Relaxed structures: YAu8Al2

Films of YAu8Al2 with (110) faces were cut to different thicknesses. Each has the bulk's composition, and bare surfaces. Indices refer to the conventional cell of the ordered crystal (C2/m). The in-plane lattice was held at the bulk's, and all atoms relaxed.

YAu8Al2 (C2/m), relaxed in PBEsol:
{"group": "C2/m", "cell": {"a": 13.846, "b": 4.259, "c": 7.388, "beta": 116.69}, "sites": [["Al", "4i", 0.2214, 0.5, 0.6934], ["Au", "4i", 0.0435, 0.5, 0.736], ["Au", "4i", 0.1, 0, 0.4664], ["Au", "4i", 0.1633, 0.5, 0.2838], ["Au", "4i", 0.186, 0, 0.8975], ["Y", "2a", 0, 0, 0]]}

YAu8Al2 (C2/m), relaxed in r2SCAN+D3(BJ)-ATM:
{"group": "C2/m", "cell": {"a": 13.979, "b": 4.227, "c": 7.553, "beta": 117.24}, "sites": [["Al", "4i", 0.2212, 0.5, 0.7018], ["Au", "4i", 0.0418, 0.5, 0.7362], ["Au", "4i", 0.1011, 0, 0.4701], ["Au", "4i", 0.1652, 0.5, 0.2909], ["Au", "4i", 0.1853, 0, 0.8964], ["Y", "2a", 0, 0, 0]]}

The (110) surface of YAu8Al2 (C2/m), 4.0 Å film, relaxed in r2SCAN:
11
Lattice="7.6375 -0.0004 0 -3.2369 6.5812 0 0 0 16.6762" pbc="T T F"
Au 5.337 2.693 6.795
Au 0.337 1.423 7.016
Au 5.435 0.001 7.312
Al 2.986 2.152 7.302
Au 1.514 4.033 8.224
Y 4.401 5.177 8.338
Au -0.35 6.321 8.452
Al 1.414 1.621 9.375
Au -1.034 3.772 9.364
Au 4.064 2.35 9.66
Au 6.701 1.08 9.881

The (110) surface of YAu8Al2 (C2/m), 4.0 Å film, relaxed in PBEsol:
11
Lattice="7.3903 0.0118 0 -3.1217 6.539 0 0 0 16.6762" pbc="T T F"
Au 5.292 2.726 6.865
Au 0.391 1.379 7.013
Au 5.235 0.03 7.245
Al 2.939 2.116 7.272
Au 1.478 4.027 8.191
Y 4.266 5.155 8.338
Au -0.335 6.271 8.485
Al 1.325 1.643 9.404
Au -0.971 3.729 9.432
Au 3.873 2.38 9.663
Au 6.362 1.044 9.811

The (110) surface of YAu8Al2 (C2/m), 8.1 Å film, relaxed in r2SCAN:
22
Lattice="7.6375 -0.0004 0 -3.2369 6.5812 0 0 0 20.7014" pbc="T T F"
Au 2.458 6.38 6.874
Au 1.849 3.554 7.082
Au -0.274 5.483 7.347
Au 0.836 0.752 7.462
Al 3.456 1.454 7.663
Au 6.12 2.522 7.744
Y 4.202 4.659 8.436
Al 0.882 2.598 9.271
Au 5.16 0.434 9.519
Au -0.843 4.386 9.947
Au 3.285 2.239 10.283
Au 1.115 0.13 10.418
Au 2.006 4.564 10.754
Au -0.759 1.935 11.183
Al 0.282 6.352 11.43
Y 4.599 4.29 12.266
Al 0.945 0.915 13.038
Au 2.681 6.428 12.957
Au 3.565 1.617 13.24
Au 1.438 3.467 13.354
Au -0.686 5.396 13.619
Au 6.343 2.57 13.828

The (110) surface of YAu8Al2 (C2/m), 8.1 Å film, relaxed in PBEsol:
22
Lattice="7.3903 0.0118 0 -3.1217 6.539 0 0 0 20.7014" pbc="T T F"
Au 2.255 6.289 6.809
Au 1.713 3.458 7.08
Au -0.375 5.313 7.338
Au 0.777 0.716 7.48
Al 3.359 1.375 7.681
Au 5.953 2.511 7.727
Y 4.018 4.616 8.418
Al 0.858 2.563 9.339
Au 5.17 0.373 9.467
Au -0.831 4.398 9.963
Au 3.301 2.201 10.284
Au 0.961 0.162 10.417
Au 1.971 4.503 10.739
Au -0.908 1.99 11.235
Al 0.282 6.338 11.363
Y 4.512 4.298 12.284
Al 0.903 0.987 13.021
Au 2.577 6.402 12.974
Au 3.485 1.646 13.222
Au 1.515 3.588 13.363
Au -0.573 5.444 13.622
Au -1.115 2.612 13.892

The (110) surface of YAu8Al2 (C2/m), 12.1 Å film, relaxed in r2SCAN:
33
Lattice="7.6375 -0.0004 0 -3.2369 6.5812 0 0 0 24.7266" pbc="T T F"
Au 2.189 6.096 6.742
Au 0.427 0.571 6.936
Al 3.021 1.518 7.412
Au 5.591 2.339 7.426
Au 1.355 3.497 7.534
Au -0.584 5.54 7.498
Y 4.029 4.659 8.405
Al 0.14 1.729 9.115
Au 4.642 0.364 9.243
Au -1.103 3.859 9.78
Au 2.68 2.271 9.922
Au -2.194 6.355 10.608
Au 2.073 4.814 10.788
Au 6.368 1.447 11.335
Al 3.865 0.609 11.608
Au -0.357 4.951 12.287
Au 1.521 2.595 12.44
Y 4.401 3.773 12.363
Al 0.536 0.356 13.119
Au 2.433 6.098 13.391
Au -0.909 2.732 13.938
Au 3.358 1.192 14.118
Au -1.517 5.275 14.805
Au 2.267 3.687 14.947
Au -0.241 0.601 15.483
Al 1.024 5.817 15.611
Y 4.773 2.887 16.322
Au 1.748 2.006 17.228
Au -0.191 4.049 17.193
Au 3.21 5.207 17.301
Al -1.857 6.029 17.315
Au 3.974 0.394 17.791
Au 6.612 1.449 17.985

The (110) surface of YAu8Al2 (C2/m), 12.1 Å film, relaxed in PBEsol:
33
Lattice="7.3903 0.0118 0 -3.1217 6.539 0 0 0 24.7266" pbc="T T F"
Au 2.081 6.136 6.737
Au 0.519 0.591 6.951
Al 3.116 1.373 7.385
Au 5.697 2.506 7.38
Au -0.56 5.312 7.411
Au 1.428 3.41 7.455
Y 3.963 4.684 8.407
Al 0.139 1.709 9.171
Au 4.882 0.572 9.253
Au 2.687 2.268 9.813
Au -0.971 3.902 9.903
Au 1.929 4.783 10.646
Au -2.054 6.362 10.682
Al 3.695 0.585 11.494
Au 6.209 1.553 11.496
Au 1.464 2.57 12.284
Y 4.264 3.759 12.363
Au -0.325 4.935 12.443
Al 0.565 0.381 13.233
Au 2.319 5.964 13.231
Au 3.192 1.143 14.045
Au -0.791 2.723 14.08
Au 2.109 3.604 14.823
Au -1.549 5.238 14.914
Au 6.768 0.407 15.474
Al 0.999 5.797 15.556
Y 4.565 2.833 16.32
Au 1.698 2.194 17.316
Au -0.289 4.096 17.272
Au 2.831 5.012 17.347
Al -1.978 6.132 17.341
Au 3.741 0.375 17.775
Au 6.448 1.381 17.99

The (110) surface of YAu8Al2 (C2/m), 12.1 Å film, relaxed in r2SCAN+D3(BJ)-ATM:
33
Lattice="7.5815 -0.0019 0 -3.2145 6.5628 0 0 0 24.7266" pbc="T T F"
Au 2.171 6.096 6.741
Au 0.446 0.591 6.941
Al 3.037 1.51 7.401
Au 5.599 2.368 7.422
Au 1.359 3.485 7.524
Au -0.579 5.509 7.519
Y 4.012 4.663 8.41
Al 0.135 1.729 9.127
Au 4.657 0.394 9.244
Au -1.084 3.86 9.817
Au 2.675 2.279 9.898
Au -2.162 6.353 10.618
Au 2.049 4.806 10.778
Au 6.325 1.449 11.356
Al 3.816 0.616 11.59
Au -0.35 4.949 12.322
Au 1.503 2.575 12.404
Y 4.368 3.761 12.363
Al 0.552 0.345 13.136
Au 2.41 6.073 13.37
Au -0.896 2.718 13.949
Au 3.316 1.171 14.109
Au -1.521 5.245 14.828
Au 2.238 3.665 14.909
Au 7.293 0.566 15.482
Al 1.019 5.795 15.599
Y 4.723 2.86 16.317
Au 1.733 2.015 17.208
Au -0.206 4.039 17.202
Au 3.137 5.154 17.305
Al -1.883 6.014 17.326
Au 3.922 0.371 17.785
Au 6.564 1.426 17.985
